Relaxed structures: MgSe

In MgSe, one Mg atom in 27 was replaced by Mo or Te. All runs used one cell of 54 atoms, in which the atoms and the lattice relaxed.

Mo substituting for Mg in MgSe (F-43m), 1 in 27, spin-polarized, relaxed in r2SCAN:
{"group": "F-43m", "cell": {"a": 17.853}, "sites": [["Mg", "16e", 0.1667, 0.1667, 0.6667], ["Mg", "16e", 0.1667, 0.1667, 0.3333], ["Mg", "24f", 0, 0, 0.3334], ["Mg", "48h", 0.0005, 0.167, 0.833], ["Mo", "4a", 0, 0, 0], ["Se", "4d", 0.25, 0.25, 0.75], ["Se", "16e", 0.0833, 0.0833, 0.4167], ["Se", "16e", 0.0847, 0.0847, 0.0847], ["Se", "24g", 0.0833, 0.25, 0.25], ["Se", "48h", 0.0833, 0.0833, 0.7498]]}

Mo substituting for Mg in MgSe (F-43m), 1 in 27, spin-polarized, relaxed in PBEsol:
{"group": "F-43m", "cell": {"a": 17.811}, "sites": [["Mg", "16e", 0.1667, 0.1667, 0.6667], ["Mg", "16e", 0.1667, 0.1667, 0.3333], ["Mg", "24f", 0, 0, 0.3335], ["Mg", "48h", 0.0005, 0.1668, 0.8332], ["Mo", "4a", 0, 0, 0], ["Se", "4d", 0.25, 0.25, 0.75], ["Se", "16e", 0.0832, 0.0832, 0.0832], ["Se", "16e", 0.0833, 0.0833, 0.4167], ["Se", "24g", 0.0832, 0.25, 0.25], ["Se", "48h", 0.0833, 0.0833, 0.7498]]}

Te substituting for Mg in MgSe (F-43m), 1 in 27, relaxed in r2SCAN:
{"group": "R3m", "cell": {"a": 12.64, "c": 31.199}, "sites": [["Mg", "3a", 0, 0, 0.3324], ["Mg", "3a", 0, 0, 0.665], ["Mg", "9b", 0.1071, 0.2143, 0.8878], ["Mg", "9b", 0.1104, 0.5552, 0.8885], ["Mg", "9b", 0.1106, 0.5553, 0.2212], ["Mg", "9b", 0.2211, 0.1106, 0.7771], ["Mg", "9b", 0.2214, 0.1107, 0.444], ["Mg", "9b", 0.2222, 0.1111, 0.1137], ["Mg", "18c", 0.0032, 0.34, 0.9973], ["Se", "3a", 0, 0, 0.2496], ["Se", "3a", 0, 0, 0.5822], ["Se", "3a", 0, 0, 0.9145], ["Se", "9b", 0.1088, 0.5544, 0.8059], ["Se", "9b", 0.1107, 0.5554, 0.1381], ["Se", "9b", 0.1108, 0.2215, 0.8051], ["Se", "9b", 0.2082, 0.4163, 0.6982], ["Se", "9b", 0.2217, 0.1109, 0.6937], ["Se", "9b", 0.2222, 0.1111, 0.3606], ["Se", "18c", 0.0005, 0.3344, 0.582], ["Te", "3a", 0, 0, 0.0296]]}

Te substituting for Mg in MgSe (F-43m), 1 in 27, relaxed in PBEsol:
{"group": "R3m", "cell": {"a": 12.605, "c": 31.153}, "sites": [["Mg", "3a", 0, 0, 0.3323], ["Mg", "3a", 0, 0, 0.6647], ["Mg", "9b", 0.1062, 0.2123, 0.8878], ["Mg", "9b", 0.1103, 0.5551, 0.8886], ["Mg", "9b", 0.1106, 0.5553, 0.2211], ["Mg", "9b", 0.2211, 0.1105, 0.7769], ["Mg", "9b", 0.2211, 0.1106, 0.4438], ["Mg", "9b", 0.2214, 0.1107, 0.1139], ["Mg", "18c", 0.0032, 0.33, 0.3304], ["Se", "3a", 0, 0, 0.2496], ["Se", "3a", 0, 0, 0.582], ["Se", "3a", 0, 0, 0.9174], ["Se", "9b", 0.1083, 0.5541, 0.806], ["Se", "9b", 0.1106, 0.5553, 0.138], ["Se", "9b", 0.1107, 0.2213, 0.8052], ["Se", "9b", 0.2081, 0.4163, 0.6984], ["Se", "9b", 0.2217, 0.1108, 0.6936], ["Se", "9b", 0.2222, 0.1111, 0.3606], ["Se", "18c", 0.0008, 0.3324, 0.9151], ["Te", "3a", 0, 0, 0.0303]]}
